Relaxed structures: AuCu3Sn4

One point defect at a time was put into AuCu3Sn4: Sn-on-Cu antisite (site 1 of 3); Au vacancy. The perfect cell has 32 atoms. Its lattice was held, and the atoms relaxed.

A neutral Sn-on-Cu antisite (site 1 of 3) in AuCu3Sn4 (P2/m), 32-atom cell, relaxed in PBE:
{"group": "C2/m", "cell": {"a": 10.437, "b": 17.076, "c": 8.999, "beta": 125.14}, "sites": [["Au", "8j", 0.2489, 0.376, 0.4962], ["Cu", "2b", 0, 0.5, 0], ["Cu", "4e", 0.25, 0.25, 0], ["Cu", "4g", 0, 0.2488, 0], ["Cu", "4h", 0, 0.1312, 0.5], ["Cu", "4h", 0, 0.3755, 0.5], ["Cu", "4i", 0.2474, 0.5, 0.007], ["Sn", "2a", 0, 0, 0], ["Sn", "4i", 0.0253, 0.5, 0.3228], ["Sn", "4i", 0.0297, 0, 0.3493], ["Sn", "8j", 0.0317, 0.2501, 0.3247], ["Sn", "8j", 0.2019, 0.3738, 0.1536], ["Sn", "8j", 0.2235, 0.1336, 0.1721]]}

A neutral Au vacancy in AuCu3Sn4 (P2/m), 32-atom cell, relaxed in PBE:
{"group": "C2/m", "cell": {"a": 10.437, "b": 17.076, "c": 8.999, "beta": 125.14}, "sites": [["Au", "2d", 0, 0.5, 0.5], ["Au", "4h", 0, 0.2466, 0.5], ["Cu", "4f", 0.25, 0.25, 0.5], ["Cu", "4g", 0, 0.1237, 0], ["Cu", "4g", 0, 0.3742, 0], ["Cu", "4i", 0.2402, 0, 0.4954], ["Cu", "8j", 0.2463, 0.1232, 0.995], ["Sn", "4i", 0.0415, 0, 0.8273], ["Sn", "4i", 0.0431, 0.5, 0.8421], ["Sn", "8j", 0.0464, 0.2517, 0.8463], ["Sn", "8j", 0.2118, 0.1164, 0.6691], ["Sn", "8j", 0.2209, 0.3748, 0.6751]]}
